Orthorhombic AuAg2Sn3 from first principles

AuAg2Sn3 was built from AuAg2In3 (Amm2; itself made from Ag by substitution) by replacing In by Sn.

The geometry is from LDA (VASP, 450 eV cutoff) under symmetry constraints. Values from the machine-learned potential PET-OMat-S follow a separate relaxation.

Computing times, on virtual CPUs of a shared server
Method | k-points | One run
LDA (VASP) | 11×8×11 | 3.4 min on 2 CPUs
PET-OMat-S | n/a | under 1 s on 1 CPU
One run is the wall time to compute the 6-atom cell from scratch, at fixed geometry with those k-points, plus any analysis of its bands, orbitals and charges, which differs between methods.

The cell's proportions changed by 62% as it relaxed. A machine-learned potential finds that this structure, once disturbed, distorts and gains at least 31 meV per atom. The density of states is a broadened average over interpolated bands, and can be 20% or more from the value at the Fermi level itself.

Property | Method and value
Formation energy (eV/atom) | LDA gives 0.037, PET-OMat-S gives 0.011
Volume per atom (Å³) | LDA gives 20.41, PET-OMat-S gives 22.51
Density of states at E_F (states/eV per atom) | LDA gives 0.38

It has no band gap in LDA.

At 0 K, PET-OMat-S finds it unstable, with imaginary vibration at the zone centre (down to 26i cm⁻¹). In LDA it is unstable against its elements.

data_AuAg2Sn3
_symmetry_space_group_name_H-M 'Cmmm'
_symmetry_Int_Tables_number 65
_cell_length_a 4.489
_cell_length_b 13.63
_cell_length_c 4.004
_cell_angle_alpha 90
_cell_angle_beta 90
_cell_angle_gamma 90
loop_
_atom_site_label
_atom_site_fract_x
_atom_site_fract_y
_atom_site_fract_z
Ag1 0 0.329 0.5
Sn1 0 0.5 0
Sn2 0 0.1651 0
Au1 0 0 0.5